FeGa2 (P4/mmm)

FeGa2 was built from FeSi2 (P4/mmm) by replacing Si by Ga.

Structure relaxed by PBE in the program VASP. Also run on that structure: r2SCAN (GPAW). Relaxed separately: the machine-learned potential MACE-MPA-0 and RPBE (GPAW).

Computing times, on virtual CPUs of a shared server
Method | k-points | One run
PBE (VASP) | 13×13×7 | not given
RPBE (GPAW) | 13×13×7 | 57 s on 2 CPUs
r2SCAN (GPAW) | 13×13×7 | 3.9 min on 2 CPUs
MACE-MPA-0 | n/a | under 1 s on 1 CPU
One run is the wall time to compute the 3-atom cell from scratch, at fixed geometry with those k-points, plus any analysis of its bands, orbitals and charges, which differs between methods.

The density of states is a broadened average over interpolated bands, and can be 20% or more from the value at the Fermi level itself. The Fermi velocity is from interpolated bands, which at times puts it 10 to 20% too low. Bulk FeGa2 was computed with parallel spins. At its relaxed geometry under PBE, the lower of two antiparallel starts ends about 30 meV per magnetic atom higher, and no other order was tried.

Formation energy (eV/atom): PBE gives −0.105, MACE-MPA-0 gives −0.135, RPBE gives −0.091
Spin moment per atom (μB): PBE gives 0.61, r2SCAN gives 0.78, RPBE gives 0.71
Volume per atom (Å³): PBE gives 14.85, MACE-MPA-0 gives 14.78, RPBE gives 15.58
Bulk modulus (GPa): MACE-MPA-0 gives 91
Density of states at E_F (states/eV per atom): PBE gives 0.74, r2SCAN gives 0.29, RPBE gives 0.54
Highest phonon at Γ (cm⁻¹): PBE gives 246, MACE-MPA-0 gives 199
Mean Fermi velocity (10⁵ m/s): PBE gives 3.0, r2SCAN gives 6.5, RPBE gives 3.8

It has no band gap in PBE, and the states at the Fermi level are mainly Fe d.

At 0 K, PBE finds no imaginary vibration at the zone centre.

The crystal is tetragonal (P4/mmm). Its primitive cell in POSCAR format:
FeGa2
1.0
2.7225 0 0
0 0 -2.7225
0 6.01 0
Ga Fe
2 1
Direct
0.5 0.5 0.7108
0.5 0.5 0.2892
0 0 0